Relaxed structures: NbCrN

The amount of Cu in strained NbCrN was varied, by putting it in place of one Cr atom in cells of 24 and 12 atoms. In each cell the atoms and the lattice normal to the strained plane relaxed.

NbCrN (P4/nmm), under -1.2% of biaxial strain in the (001) plane, relaxed in PBE (Quantum ESPRESSO):
{"group": "P4/nmm", "origin": 2, "cell": {"a": 2.986, "c": 7.414}, "sites": [["Cr", "2c", 0.25, 0.25, 0.414], ["N", "2c", 0.25, 0.25, 0.1385], ["Nb", "2c", 0.25, 0.25, 0.823]]}

Cu substituting for Cr in NbCrN (P4/nmm), under -1.2% of biaxial strain in the (001) plane, 12.5% Cu, relaxed in PBE (Quantum ESPRESSO):
{"group": "I4mm", "cell": {"a": 5.972, "c": 14.914}, "sites": [["Cr", "2a", 0, 0, 0.9563], ["Cr", "4b", 0, 0.5, 0.458], ["Cr", "8c", 0.2436, 0.2436, 0.0433], ["Cu", "2a", 0, 0, 0.4627], ["N", "2a", 0, 0, 0.3103], ["N", "2a", 0, 0, 0.8161], ["N", "4b", 0, 0.5, 0.3203], ["N", "8c", 0.2489, 0.2489, 0.6804], ["Nb", "2a", 0, 0, 0.1626], ["Nb", "2a", 0, 0, 0.6588], ["Nb", "4b", 0, 0.5, 0.1619], ["Nb", "8c", 0.2495, 0.2495, 0.3395]]}

Cu substituting for Cr in NbCrN (P4/nmm), under -1.2% of biaxial strain in the (001) plane, 25% Cu, relaxed in PBE (Quantum ESPRESSO):
12
Lattice="2.9862 -2.9862 0 2.9862 2.9862 0 -2.9862 0 7.4983" pbc="T T T"
N 2.986 1.493 0.906
N 2.986 -1.493 1.058
Nb 1.493 0 1.336
Nb 4.479 0 1.336
Cr 2.986 -1.493 3.131
Cu 2.986 1.493 3.126
Cr -1.493 0 4.422
Cr 1.493 0 4.422
Nb 0 -1.493 6.182
Nb 0 1.493 6.162
N -1.493 0 6.455
N 1.493 0 6.455
